Cubic AlGa3F12 from first principles

AlGa3F12 was derived from AlF3 (P321) by replacing 75% of the Al by Ga in an ordered pattern.

How was it computed?
Structure relaxed by PBEsol in the program GPAW. Also run on that structure: the hybrid HSE06@PBE (GPAW). Relaxed separately: the machine-learned potential PET-MAD-S 1.6.

Computing times, on virtual CPUs of a shared server
Method | k-points | One run
PBEsol (GPAW) | 5×5×5 | 2.9 min on 2 CPUs
HSE06@PBE (GPAW) | 3×3×3 | 3.6 min on 4 CPUs
PET-MAD-S 1.6 | n/a | under 1 s on 1 CPU
One run is the wall time to compute the 16-atom cell from scratch, at fixed geometry with those k-points, plus any analysis of its bands, orbitals and charges, which differs between methods.

A machine-learned potential finds that this structure, once disturbed, distorts and gains at least 13 meV per atom.

Where are the atoms?
The crystal is cubic (Im-3m). Its primitive cell in extended XYZ format, in Å:
16
Lattice="0 0 6.5412 5.3409 3.0836 -2.1804 0 6.1671 2.1804" pbc="T T T"
F 1.335 0.771 1.09
F 4.042 5.417 1.12
F 1.299 3.834 5.422
F 4.006 2.313 3.271
F 0 1.584 5.422
F 2.67 6.167 5.451
F 0 4.584 3.3
F 2.67 3.084 1.09
F 1.335 5.396 1.09
F 4.006 3.854 -1.09
F 1.299 2.334 3.3
F 4.042 6.917 3.241
Ga 0 0 0
Ga 2.67 4.625 0
Ga 2.67 1.542 2.18
Al 0 3.084 4.361

What does the calculation predict?
Property | PBEsol | HSE06@PBE | PET-MAD-S 1.6
Band gap (eV) | 4.37 | 6.87 | n/a
Formation energy (eV/atom) | −2.798 | n/a | −3.124
Volume per atom (Å³) | 13.47 | n/a | 12.87
Bulk modulus (GPa) | n/a | n/a | 128

In PBEsol the gap is nearly direct in this ordered cell; the valence edge is mainly F p; the conduction edge is mainly Ga s.

What is known of its stability?
At 0 K, PET-MAD-S 1.6 finds it unstable, with imaginary vibration at the zone centre (down to 89i cm⁻¹).